Relaxed structures: Al4PAs2Sb

Films of Al4PAs2Sb with (11-20) faces were cut to different thicknesses. Each has the bulk's composition, and bare surfaces. Indices refer to the conventional cell of the ordered crystal (P3m1). The in-plane lattice was held at the bulk's, and all atoms relaxed.

Al4PAs2Sb (P3m1), relaxed in r2SCAN (VASP):
{"group": "P3m1", "cell": {"a": 4.053, "c": 13.377}, "sites": [["Al", "1b", "1/3", "2/3", 0.0017], ["Al", "1b", "1/3", "2/3", 0.5124], ["Al", "1c", "2/3", "1/3", 0.2327], ["Al", "1c", "2/3", "1/3", 0.7563], ["As", "1b", "1/3", "2/3", 0.6963], ["As", "1c", "2/3", "1/3", 0.9408], ["P", "1b", "1/3", "2/3", 0.1799], ["Sb", "1c", "2/3", "1/3", 0.4319]]}

The (11-20) surface of Al4PAs2Sb (P3m1), 4.1 Å film, relaxed in r2SCAN (VASP):
16
Lattice="13.376 0 0 0 7.0213 0 0 0 15.0442" pbc="T T F"
Sb 7.654 5.85 6.02
As 4.252 1.144 6.357
As 0.943 5.958 6.354
P 11.055 1.075 6.556
Al 6.487 0.854 7.213
Al 10.017 6.129 7.157
Al 3.175 6.201 7.217
Al 13.239 0.875 7.255
Al 3.175 2.69 7.827
Al 6.487 4.364 7.832
Al 13.239 4.385 7.789
Al 10.017 2.619 7.887
P 11.055 4.585 8.489
As 0.943 2.448 8.69
As 4.252 4.655 8.687
Sb 7.654 2.339 9.025

The (11-20) surface of Al4PAs2Sb (P3m1), 4.1 Å film, relaxed in PBE (VASP):
16
Lattice="13.4755 0 0 0 7.0815 0 0 0 15.0442" pbc="T T F"
Sb 7.714 5.915 5.999
As 4.284 1.147 6.323
As 0.948 6.012 6.316
P 11.139 1.077 6.536
Al 6.534 0.864 7.227
Al 10.093 6.18 7.166
Al 3.196 6.25 7.226
Al 13.336 0.881 7.267
Al 3.196 2.709 7.818
Al 6.534 4.405 7.818
Al 13.336 4.421 7.778
Al 10.093 2.639 7.878
P 11.139 4.618 8.509
As 0.948 2.471 8.728
As 4.284 4.688 8.721
Sb 7.714 2.375 9.045

The (11-20) surface of Al4PAs2Sb (P3m1), 6.1 Å film, relaxed in r2SCAN (VASP):
24
Lattice="13.376 0 0 0 7.0213 0 0 0 17.0884" pbc="T T F"
Sb 7.613 5.622 6.081
As 4.108 1.283 6.347
As 0.821 5.737 6.36
P 11.014 1.249 6.499
Al 6.425 0.806 6.803
Al 3.103 6.212 6.948
Al 13.224 0.826 6.961
Al 10.041 6.218 6.958
Al 3.437 2.247 8.544
Al 10.382 2.3 8.544
As 0.911 2.395 8.544
Sb 7.655 2.374 8.544
As 4.199 4.67 8.544
P 11.017 4.694 8.544
Al 0.078 4.793 8.544
Al 6.709 4.878 8.544
Al 13.224 0.826 10.128
Al 3.103 6.212 10.14
Al 10.041 6.218 10.131
Al 6.425 0.806 10.285
P 11.014 1.249 10.589
As 4.108 1.283 10.741
As 0.821 5.737 10.728
Sb 7.613 5.622 11.008

The (11-20) surface of Al4PAs2Sb (P3m1), 6.1 Å film, relaxed in PBE (VASP):
24
Lattice="13.4755 0 0 0 7.0815 0 0 0 17.0884" pbc="T T F"
Sb 7.675 5.665 6.055
As 4.14 1.297 6.311
As 0.821 5.779 6.324
P 11.091 1.266 6.471
Al 6.473 0.795 6.819
Al 13.313 0.821 6.968
Al 3.117 6.277 6.957
Al 10.11 6.284 6.967
Al 3.472 2.241 8.544
Al 10.478 2.309 8.544
As 0.919 2.423 8.544
Sb 7.721 2.406 8.544
As 4.235 4.701 8.544
P 11.103 4.732 8.544
Al 0.08 4.856 8.544
Al 6.769 4.943 8.544
Al 13.313 0.821 10.12
Al 3.117 6.277 10.131
Al 10.11 6.284 10.121
Al 6.473 0.795 10.269
P 11.091 1.266 10.617
As 4.14 1.297 10.777
As 0.821 5.779 10.764
Sb 7.675 5.665 11.033

The (11-20) surface of Al4PAs2Sb (P3m1), 8.2 Å film, relaxed in r2SCAN (VASP):
32
Lattice="13.376 0 0 0 7.0213 0 0 0 19.1326" pbc="T T F"
Sb 7.621 5.669 5.943
As 4.115 1.248 6.384
As 0.803 5.776 6.362
P 10.987 1.201 6.611
Al 6.421 0.755 6.89
Al 13.184 0.795 7.122
Al 3.051 6.231 7.054
Al 9.966 6.198 7.078
Al 6.645 4.803 8.295
Al 3.399 2.304 8.482
Al 0.053 4.744 8.456
As 4.171 4.677 8.546
Al 10.323 2.337 8.552
As 0.893 2.387 8.603
Sb 7.621 2.366 8.586
P 11.016 4.679 8.564
As 0.893 5.898 10.53
Sb 7.621 5.877 10.547
As 4.171 1.166 10.586
P 11.016 1.168 10.569
Al 10.323 5.848 10.581
Al 0.053 1.233 10.676
Al 3.399 5.814 10.651
Al 6.645 1.293 10.838
Al 13.184 4.306 12.011
Al 3.051 2.721 12.078
Al 9.966 2.687 12.054
Al 6.421 4.265 12.242
P 10.987 4.712 12.521
As 4.115 4.759 12.749
As 0.803 2.265 12.771
Sb 7.621 2.159 13.189

The (11-20) surface of Al4PAs2Sb (P3m1), 8.2 Å film, relaxed in PBE (VASP):
32
Lattice="13.4755 0 0 0 7.0815 0 0 0 19.1326" pbc="T T F"
Sb 7.686 5.723 5.899
As 4.149 1.26 6.342
As 0.799 5.823 6.313
P 11.06 1.213 6.588
Al 6.468 0.741 6.907
Al 13.268 0.786 7.134
Al 3.059 6.299 7.058
Al 10.027 6.261 7.09
Al 6.705 4.855 8.27
Al 0.053 4.796 8.442
Al 3.434 2.311 8.473
As 4.208 4.711 8.536
As 0.902 2.413 8.601
Sb 7.683 2.395 8.594
Al 10.41 2.351 8.553
P 11.101 4.714 8.556
Sb 7.683 5.936 10.539
As 0.902 5.954 10.532
As 4.208 1.171 10.597
P 11.101 1.173 10.577
Al 10.41 5.892 10.58
Al 0.053 1.255 10.69
Al 3.434 5.851 10.659
Al 6.705 1.315 10.862
Al 10.027 2.72 12.042
Al 13.268 4.327 11.999
Al 3.059 2.758 12.074
Al 6.468 4.281 12.225
P 11.06 4.754 12.545
As 0.799 2.282 12.82
As 4.149 4.801 12.79
Sb 7.686 2.182 13.233

The (11-20) surface of Al4PAs2Sb (P3m1), 10.2 Å film, relaxed in r2SCAN (VASP):
40
Lattice="13.376 0 0 0 7.0213 0 0 0 21.1768" pbc="T T F"
Sb 7.619 5.637 5.973
As 4.079 1.245 6.389
As 0.779 5.752 6.413
P 10.973 1.201 6.64
Al 6.4 0.75 6.81
Al 13.168 0.786 7.123
Al 3.03 6.228 7.068
Al 9.949 6.204 7.118
Al 6.64 4.8 8.338
Sb 7.625 2.371 8.445
Al 3.375 2.301 8.501
Al 0.028 4.741 8.523
As 4.165 4.665 8.55
Al 10.312 2.33 8.591
As 0.884 2.398 8.575
P 10.997 4.674 8.619
Al 0.056 1.208 10.588
As 4.124 1.186 10.588
Al 6.587 1.239 10.588
P 11.026 1.194 10.588
Al 3.358 5.843 10.588
Sb 7.616 5.847 10.588
As 0.86 5.861 10.588
Al 10.311 5.88 10.588
Al 10.312 2.33 12.585
As 0.884 2.398 12.602
As 4.165 4.665 12.627
P 10.997 4.674 12.558
Al 3.375 2.301 12.676
Sb 7.625 2.371 12.732
Al 0.028 4.741 12.654
Al 6.64 4.8 12.839
Al 13.168 0.786 14.054
Al 3.03 6.228 14.109
Al 9.949 6.204 14.059
Al 6.4 0.75 14.366
P 10.973 1.201 14.537
As 4.079 1.245 14.787
As 0.779 5.752 14.764
Sb 7.619 5.637 15.203

The (11-20) surface of Al4PAs2Sb (P3m1), 10.2 Å film, relaxed in PBE (VASP):
40
Lattice="13.4755 0 0 0 7.0815 0 0 0 21.1768" pbc="T T F"
Sb 7.681 5.683 5.93
As 4.108 1.261 6.335
As 0.777 5.797 6.359
P 11.044 1.212 6.606
Al 6.445 0.738 6.807
Al 13.25 0.777 7.121
Al 3.04 6.297 7.063
Al 10.008 6.268 7.125
Al 6.699 4.852 8.317
Sb 7.687 2.397 8.427
Al 3.406 2.31 8.479
As 4.199 4.702 8.53
Al 0.027 4.792 8.501
Al 10.397 2.344 8.581
As 0.89 2.424 8.555
P 11.08 4.709 8.607
Al 0.058 1.223 10.588
As 4.16 1.194 10.588
P 11.112 1.2 10.588
Al 6.648 1.253 10.588
As 0.866 5.915 10.588
Al 3.389 5.89 10.588
Sb 7.682 5.902 10.588
Al 10.401 5.928 10.588
Al 10.397 2.344 12.596
As 0.89 2.424 12.622
As 4.199 4.702 12.647
P 11.08 4.709 12.57
Al 3.406 2.31 12.698
Sb 7.687 2.397 12.75
Al 0.027 4.792 12.675
Al 6.699 4.852 12.86
Al 13.25 0.777 14.056
Al 3.04 6.297 14.114
Al 10.008 6.268 14.052
Al 6.445 0.738 14.37
P 11.044 1.212 14.571
As 4.108 1.261 14.842
As 0.777 5.797 14.818
Sb 7.681 5.683 15.246
